Crystal record: Tl4SbPBi2 (I-4)

Tl4SbPBi2 was modelled from In2SbBi (I-42d) by replacing 50% of the Sb by P in an ordered pattern, then replacing In by Tl.

The geometry is from r2SCAN (our DFT code, 500 eV cutoff) under symmetry constraints. Single-point runs followed with MVS (VASP). Values from PBEsol (our DFT code) and the machine-learned potential MACE-MPA-0 follow a separate relaxation.

Computing times, on virtual CPUs of a shared AMD EPYC server
Method | k-points | One run
r2SCAN (our DFT code) | 8×8×8 | 3.5 min on 1 CPU
PBEsol (our DFT code) | 8×8×8 | 3.1 min on 1 CPU
r2SCAN+SOC (our DFT code) | 8×8×8 | 3.1 min on 4 CPUs
MVS (VASP) | 8×8×8 | not given
HSE06 (our DFT code) | 8×8×8 | 87 s on 16 CPUs
MACE-MPA-0 | n/a | under 1 s on 1 CPU
One run is the wall time to compute the 8-atom cell from scratch, at fixed geometry with those k-points, plus any analysis of its bands, orbitals and charges, which differs between methods.

The formation energy's elemental references include orthorhombic P. MVS is the meta-GGA “made very simple”, a forerunner of SCAN. The density of states is a broadened average over interpolated bands, and can be 20% or more from the value at the Fermi level itself.

The crystal is tetragonal (I-4). Its primitive cell in extended XYZ format, in Å:
8
Lattice="3.3253 -3.3253 6.5964 -3.3253 3.3253 6.5964 -3.3253 -3.3253 -6.5964" pbc="T T T"
Tl -1.779 -1.489 4.862
Tl -4.814 -1.546 1.734
Tl -1.546 -1.836 -1.734
Tl 1.489 -1.779 8.33
P -3.325 0 3.298
Sb 0 0 6.596
Bi 0 -3.325 3.298
Bi 0 0 0

Property | Method and value
Formation energy (eV/atom) | r2SCAN gives 0.161, PBEsol gives 0.228, MACE-MPA-0 gives 0.198
Volume per atom (Å³) | r2SCAN gives 36.47, PBEsol gives 35.71, MACE-MPA-0 gives 36.96
Bulk modulus (GPa) | MACE-MPA-0 gives 32
Density of states at E_F (states/eV per atom) | r2SCAN gives 0.13, PBEsol gives 0.18, MVS gives 0.03
Highest phonon at Γ (cm⁻¹) | r2SCAN gives 251, PBEsol gives 254, MACE-MPA-0 gives 229

It has no band gap in r2SCAN. It has none in HSE06 either.

At 0 K, r2SCAN finds no imaginary vibration at the zone centre, though MACE-MPA-0 finds a vibration that is very soft or unstable. In r2SCAN it is unstable against its elements.